GaSiGe2C3N (Pm)

GaSiGe2C3N was modelled from GaSi3C3N (Pm) by replacing 66.7% of the Si by Ge in an ordered pattern.

The geometry is from HSE06 (our DFT code, 420 eV cutoff) under symmetry constraints. Single-point runs followed with RPA@r2SCAN (VASP). Values from r2SCAN (our DFT code) follow a separate relaxation.

Computing times, on virtual CPUs of a shared AMD EPYC server
Method | k-points | One run
HSE06 (our DFT code) | 5×8×5 | 95 s on 2 CPUs
r2SCAN (our DFT code) | 5×8×5 | 57 s on 1 CPU
TASK (VASP) | 5×8×5 | not given
DD-PBE0 (our DFT code) | 3×4×3 | 37 s on 1 CPU
RPA@r2SCAN (VASP) | n/a | not given
HSE06+BSE (VASP) | 6×9×5 | not given
One run is the wall time to compute the 8-atom cell from scratch, at fixed geometry with those k-points, plus any analysis of its bands, orbitals and charges, which differs between methods. One run of DD-PBE0 (our DFT code) leaves out the run for its permittivity. The time of a method with +BSE in its name includes its semilocal bands and screening, but not the run whose gap it borrows. The RPA's time for a cell covers about twenty starts of its program, on the primitive cell and several k-meshes, which count as one run.

The formation energy's elemental references include diamond-cubic C. The RPA's numerical error is about 5 meV per atom in a crystal with a clear gap and 15 in one without, or at times three times that, so it doesn't resolve smaller differences.

data_GaSiGe2C3N
_symmetry_space_group_name_H-M 'Pm'
_symmetry_Int_Tables_number 6
_cell_length_a 5.205
_cell_length_b 3.173
_cell_length_c 5.488
_cell_angle_alpha 90
_cell_angle_beta 90.18
_cell_angle_gamma 90
loop_
_atom_site_label
_atom_site_fract_x
_atom_site_fract_y
_atom_site_fract_z
C1 0.6151 0 0.0034
C2 0.1465 0 0.3394
C3 0.6269 0.5 0.4882
N1 0.1312 0.5 0.8219
Si1 0.506 0 0.3292
Ge1 0.5028 0.5 0.8292
Ge2 0.0088 0.5 0.4931
Ga1 0.0027 0 0.0009

Band gap (eV): HSE06 gives 3.12, r2SCAN gives 2.50
Formation energy (eV/atom): HSE06 gives 0.000, r2SCAN gives −0.057, RPA@r2SCAN gives −0.072
Volume per atom (Å³): HSE06 gives 11.33, r2SCAN gives 11.37
Bulk modulus (GPa): HSE06 gives 204, r2SCAN gives 199

In HSE06 the gap is indirect. Excitons were added by the Bethe-Salpeter equation (HSE06+BSE, in VASP), on r2SCAN bands moved rigidly to the gap of HSE06. The equation's k-mesh and limited bands can put its refractive index 5% off, or 10% near the absorption edge. HSE06's gap is often 1 to 3 eV too narrow in a wide-gap crystal, and about 1 eV in a thin film, which puts the excitons too low by as much, and an index up to 15% too high. In HSE06+BSE, the mean refractive index at 589 nm is 2.77. The cohesive energies that follow leave out zero-point motion and spin-orbit coupling. Auxiliary-field quantum Monte Carlo (AFQMC, in our DFT code with VASP) gives a cohesive energy of 5.47 ± 0.07 eV/atom at the HSE06 geometry, while PBEsol gives 5.81, r2SCAN gives 5.35, Hartree-Fock gives 3.38 and the RPA on Hartree-Fock's orbitals gives 5.03.

At 0 K, PBEsol in our DFT code finds no imaginary vibration at the zone centre. Its HSE06 energy of mixing from GaSi3C3N and GaGe3C3N in the Pm structure is +19 meV/atom. In RPA@r2SCAN (VASP), at the HSE06 geometry, this crystal's energy of mixing from GaSi3C3N and GaGe3C3N in the Pm structure is 18.2 meV/atom.